Relaxed structures: ScAu8Ag2

The outermost plane of Ag on both faces of a (100) film of ScAu8Ag2 was replaced by Li, Cu or Zn. The film has 22 atoms in its cell. They relaxed, at the in-plane lattice that an earlier step gave it.

A (100) film of ScAu8Ag2, about 14 Å thick (on the ordered crystal's own axes), relaxed in PBEsol:
22
Lattice="4.0663 0 0 0 6.477 0 0 0 26.5258" pbc="T T F"
Ag 0 5.232 6.678
Au 2.033 0.666 7.194
Au 0 2.538 7.682
Au 2.033 4.402 8.329
Au 0 0.029 9.117
Sc 2.033 1.971 9.671
Au 0 3.917 10.331
Au 2.033 5.883 11.009
Au 0 1.348 11.644
Au 2.033 3.249 12.28
Ag 0 5.241 12.911
Ag 2.033 0.677 13.615
Au 0 2.67 14.245
Au 2.033 4.57 14.881
Au 0 0.035 15.517
Au 2.033 2.001 16.194
Sc 0 3.948 16.855
Au 2.033 5.889 17.408
Au 0 1.516 18.197
Au 2.033 3.38 18.844
Au 0 5.252 19.332
Ag 2.033 0.687 19.848

A (100) film of ScAu8Ag2, about 14 Å thick (on the ordered crystal's own axes), relaxed in r2SCAN:
22
Lattice="4.0663 0 0 0 6.477 0 0 0 26.5258" pbc="T T F"
Ag 0 5.266 6.501
Au 2.033 0.7 7.041
Au 0 2.56 7.543
Au 2.033 4.42 8.187
Au 0 0.039 9.014
Sc 2.033 1.989 9.579
Au 0 3.933 10.252
Au 2.033 5.901 10.962
Au 0 1.358 11.594
Au 2.033 3.252 12.247
Ag 0 5.238 12.906
Ag 2.033 0.68 13.62
Au 0 2.666 14.278
Au 2.033 4.56 14.932
Au 0 0.017 15.564
Au 2.033 1.986 16.274
Sc 0 3.93 16.947
Au 2.033 5.88 17.512
Au 0 1.499 18.339
Au 2.033 3.358 18.982
Au 0 5.219 19.485
Ag 2.033 0.652 20.025

A (100) film of ScAu8Ag2, about 14 Å thick (on the ordered crystal's own axes), with Li for the outermost Ag, relaxed in PBEsol:
22
Lattice="4.0663 0 0 0 6.477 0 0 0 26.1729" pbc="T T F"
Li 0 5.21 6.537
Au 2.033 0.71 7.093
Au 0 2.583 7.533
Au 2.033 4.464 8.067
Au 0 6.446 8.899
Sc 2.033 1.992 9.497
Au 0 3.914 10.156
Au 2.033 5.898 10.827
Au 0 1.349 11.454
Au 2.033 3.256 12.109
Ag 0 5.243 12.729
Ag 2.033 0.676 13.444
Au 0 2.663 14.064
Au 2.033 4.569 14.719
Au 0 0.02 15.346
Au 2.033 2.004 16.017
Sc 0 3.926 16.675
Au 2.033 5.95 17.274
Au 0 1.455 18.106
Au 2.033 3.336 18.639
Au 0 5.208 19.08
Li 2.033 0.709 19.636

A (100) film of ScAu8Ag2, about 14 Å thick (on the ordered crystal's own axes), with Li for the outermost Ag, relaxed in r2SCAN:
22
Lattice="4.0663 0 0 0 6.477 0 0 0 26.1729" pbc="T T F"
Li 0 5.229 6.393
Au 2.033 0.696 6.952
Au 0 2.58 7.397
Au 2.033 4.46 7.902
Au 0 6.447 8.807
Sc 2.033 1.995 9.402
Au 0 3.918 10.076
Au 2.033 5.905 10.787
Au 0 1.354 11.404
Au 2.033 3.253 12.074
Ag 0 5.236 12.725
Ag 2.033 0.682 13.448
Au 0 2.665 14.099
Au 2.033 4.565 14.769
Au 0 0.013 15.386
Au 2.033 2 16.097
Sc 0 3.923 16.771
Au 2.033 5.948 17.366
Au 0 1.459 18.271
Au 2.033 3.339 18.776
Au 0 5.222 19.221
Li 2.033 0.689 19.779

A (100) film of ScAu8Ag2, about 14 Å thick (on the ordered crystal's own axes), with Cu for the outermost Ag, relaxed in PBEsol:
22
Lattice="4.0663 0 0 0 6.477 0 0 0 26.1729" pbc="T T F"
Cu 0 5.199 6.832
Au 2.033 0.532 7.04
Au 0 2.499 7.473
Au 2.033 4.344 8.089
Au 0 0.041 8.978
Sc 2.033 1.957 9.483
Au 0 3.911 10.131
Au 2.033 5.873 10.843
Au 0 1.354 11.477
Au 2.033 3.25 12.096
Ag 0 5.235 12.73
Ag 2.033 0.683 13.443
Au 0 2.669 14.077
Au 2.033 4.565 14.696
Au 0 0.046 15.33
Au 2.033 2.008 16.042
Sc 0 3.961 16.69
Au 2.033 5.877 17.195
Au 0 1.574 18.083
Au 2.033 3.419 18.699
Au 0 5.386 19.132
Cu 2.033 0.72 19.341

A (100) film of ScAu8Ag2, about 14 Å thick (on the ordered crystal's own axes), with Cu for the outermost Ag, relaxed in r2SCAN:
22
Lattice="4.0663 0 0 0 6.477 0 0 0 26.1729" pbc="T T F"
Cu 0 5.252 6.691
Au 2.033 0.549 6.889
Au 0 2.502 7.327
Au 2.033 4.341 7.919
Au 0 0.048 8.887
Sc 2.033 1.975 9.389
Au 0 3.923 10.047
Au 2.033 5.889 10.803
Au 0 1.364 11.425
Au 2.033 3.254 12.062
Ag 0 5.23 12.725
Ag 2.033 0.689 13.448
Au 0 2.665 14.111
Au 2.033 4.555 14.748
Au 0 0.029 15.37
Au 2.033 1.996 16.126
Sc 0 3.944 16.784
Au 2.033 5.871 17.286
Au 0 1.578 18.254
Au 2.033 3.416 18.846
Au 0 5.37 19.284
Cu 2.033 0.667 19.482

A (100) film of ScAu8Ag2, about 14 Å thick (on the ordered crystal's own axes), with Zn for the outermost Ag, relaxed in PBEsol:
22
Lattice="4.0663 0 0 0 6.477 0 0 0 26.1729" pbc="T T F"
Zn 0 5.2 6.729
Au 2.033 0.487 7.045
Au 0 2.436 7.454
Au 2.033 4.276 7.997
Au 0 0.013 9.001
Sc 2.033 1.94 9.505
Au 0 3.89 10.105
Au 2.033 5.856 10.845
Au 0 1.348 11.496
Au 2.033 3.244 12.089
Ag 0 5.231 12.722
Ag 2.033 0.687 13.451
Au 0 2.675 14.084
Au 2.033 4.571 14.677
Au 0 0.062 15.328
Au 2.033 2.028 16.068
Sc 0 3.978 16.668
Au 2.033 5.906 17.172
Au 0 1.642 18.176
Au 2.033 3.482 18.719
Au 0 5.431 19.128
Zn 2.033 0.718 19.444

A (100) film of ScAu8Ag2, about 14 Å thick (on the ordered crystal's own axes), with Zn for the outermost Ag, relaxed in r2SCAN:
22
Lattice="4.0663 0 0 0 6.477 0 0 0 26.1729" pbc="T T F"
Zn 0 5.258 6.576
Au 2.033 0.484 6.887
Au 0 2.42 7.31
Au 2.033 4.258 7.793
Au 0 0.02 8.913
Sc 2.033 1.963 9.413
Au 0 3.906 10.009
Au 2.033 5.878 10.807
Au 0 1.364 11.45
Au 2.033 3.249 12.051
Ag 0 5.224 12.716
Ag 2.033 0.694 13.457
Au 0 2.669 14.122
Au 2.033 4.554 14.723
Au 0 0.04 15.366
Au 2.033 2.012 16.164
Sc 0 3.955 16.76
Au 2.033 5.898 17.26
Au 0 1.661 18.38
Au 2.033 3.498 18.863
Au 0 5.434 19.286
Zn 2.033 0.661 19.597
